Tetragonal MgScAl6 from first principles

This crystal was modelled from MgScGa6 (P4/mmm) by replacing Ga by Al.

Structure relaxed by r2SCAN in the program VASP. Also run on that structure: the hybrid HSE06 (VASP). Relaxed separately: PBEsol (VASP) and the machine-learned potential PET-OMat-S.

Computing times, on virtual CPUs of a shared Intel Xeon server
Method | k-points | One run
r2SCAN (VASP) | 6×6×9 | 2 min on 1 CPU
PBEsol (VASP) | 6×6×9 | 44 s on 1 CPU
LAK (VASP) | 6×6×9 | 3.3 min on 1 CPU
HSE06 (VASP) | 6×6×8 | 3.7 min on 16 CPUs
PET-OMat-S | n/a | under 1 s on 1 CPU
One run is the wall time to compute the 8-atom cell from scratch, at fixed geometry with those k-points, plus any analysis of its bands, orbitals and charges, which differs between methods. HSE06 (VASP) takes its exact exchange from every second k-point along each axis.

HSE06 tends to make a metal's bands too wide and its moments too large, so a GGA is often nearer to measurement. The density of states is a broadened average over interpolated bands, and can be 20% or more from the value at the Fermi level itself.

Property | r2SCAN | HSE06 | PBEsol | PET-OMat-S
Formation energy (eV/atom) | −0.216 | n/a | −0.211 | −0.203
Volume per atom (Å³) | 17.18 | n/a | 17.19 | 17.50
Bulk modulus (GPa) | 85 | n/a | 81 | 85
Density of states at E_F (states/eV per atom) | 0.36 | 0.29 | 0.41 | n/a
Shear modulus (GPa) | 58 | n/a | 53 | 43
Debye temperature from elasticity (K) | 581 | n/a | 554 | 507
Highest phonon at Γ (cm⁻¹) | n/a | n/a | 322 | 311

It has no band gap in r2SCAN, and the states at the Fermi level are mainly Sc d and Al p. It has none in HSE06 either.

At 0 K, PBEsol finds no imaginary vibration at the zone centre.

data_MgScAl6
_symmetry_space_group_name_H-M 'P4/mmm'
_symmetry_Int_Tables_number 123
_cell_length_a 5.794
_cell_length_b 5.794
_cell_length_c 4.093
_cell_angle_alpha 90
_cell_angle_beta 90
_cell_angle_gamma 90
loop_
_atom_site_label
_atom_site_fract_x
_atom_site_fract_y
_atom_site_fract_z
Mg1 0.5 0.5 0
Sc1 0 0 0
Al1 0 0.5 0
Al2 0.2511 0.2511 0.5